Relaxed structures: KCuSe

In KCuSe, one Se atom in 8 was replaced by P, As or Br. All runs used one cell of 24 atoms, in which the atoms and the lattice relaxed.

KCuSe (P63/mmc), relaxed in r2SCAN+D4:
{"group": "P6_3/mmc", "cell": {"a": 4.147, "c": 9.551}, "sites": [["Cu", "2d", "1/3", "2/3", 0.75], ["K", "2a", 0, 0, 0], ["Se", "2c", "1/3", "2/3", 0.25]]}

P substituting for Se in KCuSe (P63/mmc), 1 in 8, spin-polarized, relaxed in r2SCAN:
{"group": "P-6m2", "cell": {"a": 8.236, "c": 9.789}, "sites": [["Cu", "1a", 0, 0, 0], ["Cu", "1f", "2/3", "1/3", 0.5], ["Cu", "3j", 0, 0.5, 0], ["Cu", "3k", 0.1563, 0.3125, 0.5], ["K", "2h", "1/3", "2/3", 0.2553], ["K", "6n", 0.3308, 0.1654, 0.253], ["P", "1b", 0, 0, 0.5], ["Se", "1e", "2/3", "1/3", 0], ["Se", "3j", 0.1669, 0.3338, 0], ["Se", "3k", 0.0022, 0.5011, 0.5]]}

P substituting for Se in KCuSe (P63/mmc), 1 in 8, spin-polarized, relaxed in PBEsol:
{"group": "P-6m2", "cell": {"a": 8.157, "c": 9.76}, "sites": [["Cu", "1a", 0, 0, 0], ["Cu", "1f", "2/3", "1/3", 0.5], ["Cu", "3j", 0.5, 0, 0], ["Cu", "3k", 0.1572, 0.3143, 0.5], ["K", "2h", "1/3", "2/3", 0.2558], ["K", "6n", 0.3305, 0.1652, 0.2538], ["P", "1b", 0, 0, 0.5], ["Se", "1e", "2/3", "1/3", 0], ["Se", "3j", 0.1669, 0.3338, 0], ["Se", "3k", 0.0023, 0.5012, 0.5]]}

P substituting for Se in KCuSe (P63/mmc), 1 in 8, spin-polarized, relaxed in r2SCAN+D4:
{"group": "P-6m2", "cell": {"a": 8.215, "c": 9.693}, "sites": [["Cu", "1a", 0, 0, 0], ["Cu", "1f", "2/3", "1/3", 0.5], ["Cu", "3j", 0, 0.5, 0], ["Cu", "3k", 0.1565, 0.3129, 0.5], ["K", "2h", "1/3", "2/3", 0.2551], ["K", "6n", 0.3309, 0.1655, 0.2528], ["P", "1b", 0, 0, 0.5], ["Se", "1e", "2/3", "1/3", 0], ["Se", "3j", 0.1669, 0.3338, 0], ["Se", "3k", 0.0022, 0.5011, 0.5]]}

As substituting for Se in KCuSe (P63/mmc), 1 in 8, spin-polarized, relaxed in r2SCAN:
{"group": "P-6m2", "cell": {"a": 8.274, "c": 9.795}, "sites": [["As", "1b", 0, 0, 0.5], ["Cu", "1a", 0, 0, 0], ["Cu", "1f", "2/3", "1/3", 0.5], ["Cu", "3j", 0.0001, 0.5001, 0], ["Cu", "3k", 0.1625, 0.3251, 0.5], ["K", "2h", "1/3", "2/3", 0.2528], ["K", "6n", 0.3319, 0.166, 0.251], ["Se", "1e", "2/3", "1/3", 0], ["Se", "3j", 0.1669, 0.3338, 0], ["Se", "3k", 0.0008, 0.5004, 0.5]]}

As substituting for Se in KCuSe (P63/mmc), 1 in 8, spin-polarized, relaxed in PBEsol:
{"group": "P-6m2", "cell": {"a": 8.195, "c": 9.766}, "sites": [["As", "1b", 0, 0, 0.5], ["Cu", "1a", 0, 0, 0], ["Cu", "1f", "2/3", "1/3", 0.5], ["Cu", "3j", 0.0001, 0.5, 0], ["Cu", "3k", 0.1633, 0.3266, 0.5], ["K", "2h", "1/3", "2/3", 0.2531], ["K", "6n", 0.3316, 0.1658, 0.2516], ["Se", "1e", "2/3", "1/3", 0], ["Se", "3j", 0.1669, 0.3338, 0], ["Se", "3k", 0.0008, 0.5004, 0.5]]}

As substituting for Se in KCuSe (P63/mmc), 1 in 8, spin-polarized, relaxed in r2SCAN+D4:
{"group": "P-6m2", "cell": {"a": 8.253, "c": 9.696}, "sites": [["As", "1b", 0, 0, 0.5], ["Cu", "1a", 0, 0, 0], ["Cu", "1f", "2/3", "1/3", 0.5], ["Cu", "3j", 0.0001, 0.5001, 0], ["Cu", "3k", 0.1627, 0.3253, 0.5], ["K", "2h", "1/3", "2/3", 0.2527], ["K", "6n", 0.3321, 0.1661, 0.2509], ["Se", "1e", "2/3", "1/3", 0], ["Se", "3j", 0.1669, 0.3338, 0], ["Se", "3k", 0.0008, 0.5004, 0.5]]}

Br substituting for Se in KCuSe (P63/mmc), 1 in 8, relaxed in r2SCAN:
{"group": "P-6m2", "cell": {"a": 8.452, "c": 9.726}, "sites": [["Br", "1b", 0, 0, 0.5], ["Cu", "1a", 0, 0, 0], ["Cu", "1f", "2/3", "1/3", 0.5], ["Cu", "3j", 0.5004, 0.0008, 0], ["Cu", "3k", 0.1875, 0.375, 0.5], ["K", "2h", "1/3", "2/3", 0.2374], ["K", "6n", 0.3345, 0.1673, 0.245], ["Se", "1e", "2/3", "1/3", 0], ["Se", "3j", 0.1663, 0.3325, 0], ["Se", "3k", 0.5036, 0.0072, 0.5]]}

Br substituting for Se in KCuSe (P63/mmc), 1 in 8, relaxed in PBEsol:
{"group": "P-6m2", "cell": {"a": 8.347, "c": 9.716}, "sites": [["Br", "1b", 0, 0, 0.5], ["Cu", "1a", 0, 0, 0], ["Cu", "1f", "2/3", "1/3", 0.5], ["Cu", "3j", 0.5001, 0.0002, 0], ["Cu", "3k", 0.1828, 0.3656, 0.5], ["K", "2h", "1/3", "2/3", 0.2398], ["K", "6n", 0.3359, 0.168, 0.2442], ["Se", "1e", "2/3", "1/3", 0], ["Se", "3j", 0.1664, 0.3327, 0], ["Se", "3k", 0.5031, 0.0062, 0.5]]}

Br substituting for Se in KCuSe (P63/mmc), 1 in 8, relaxed in r2SCAN+D4:
{"group": "P-6m2", "cell": {"a": 8.427, "c": 9.614}, "sites": [["Br", "1b", 0, 0, 0.5], ["Cu", "1a", 0, 0, 0], ["Cu", "1f", "2/3", "1/3", 0.5], ["Cu", "3j", 0.5003, 0.0006, 0], ["Cu", "3k", 0.186, 0.3719, 0.5], ["K", "2h", "1/3", "2/3", 0.2387], ["K", "6n", 0.3346, 0.1673, 0.2452], ["Se", "1e", "2/3", "1/3", 0], ["Se", "3j", 0.1663, 0.3326, 0], ["Se", "3k", 0.5034, 0.0068, 0.5]]}
